Tetragonal HfAuIn from first principles

HfAuIn was modelled from HfAuIn (F-43m) by relaxing it anew from a structure of space group P4/nmm.

How was it computed?
Structure relaxed by r2SCAN in the program VASP. Relaxed separately: PBEsol (Quantum ESPRESSO), the machine-learned potential PET-MAD-S 1.6 and TM (VASP).

Computing times, on virtual CPUs of a shared Intel Xeon server
Method | k-points | One run
r2SCAN (VASP) | 11×11×4 | not given
r2SCAN (GPAW) | 11×11×4 | 65 s on 8 CPUs
PBEsol (Quantum ESPRESSO) | 11×11×4 | not given
rSCAN (VASP) | 11×11×4 | not given
TM (VASP) | 11×11×4 | not given
HSE06 (VASP) | 6×6×2 | not given
PET-MAD-S 1.6 | n/a | under 1 s on 1 CPU
One run is the wall time to compute the 6-atom cell from scratch, at fixed geometry with those k-points, plus any analysis of its bands, orbitals and charges, which differs between methods.

A machine-learned potential finds that this structure, once disturbed, distorts and gains at least 12 meV per atom. TM is Tao and Mo's meta-GGA, which comes from an expansion of the density matrix. The density of states is a broadened average over interpolated bands, and can be 20% or more from the value at the Fermi level itself.

Where are the atoms?
The crystal is tetragonal (P4/nmm). Its primitive cell in extended XYZ format, in Å:
6
Lattice="3.4584 0 0 0 3.4584 0 0 0 10.587" pbc="T T T"
In 1.729 0 4.239
In 0 1.729 6.348
Hf 1.729 0 0.946
Hf 0 1.729 9.641
Au 1.729 0 8.162
Au 0 1.729 2.425

What does the calculation predict?
Method | Formation energy (eV/atom) | Volume per atom (Å³) | Density of states at E_F (states/eV per atom)
r2SCAN | −0.366 | 21.10 | 0.33
PBEsol | −0.347 | 20.59 | 0.36
PET-MAD-S 1.6 | −0.329 | 21.15 | n/a
TM | −0.322 | 20.48 | 0.34

It has no band gap in r2SCAN.

What is known of its stability?
At 0 K, PET-MAD-S 1.6 finds it unstable against strain. In r2SCAN another structure, of space group F-43m, lies 154 meV/atom lower.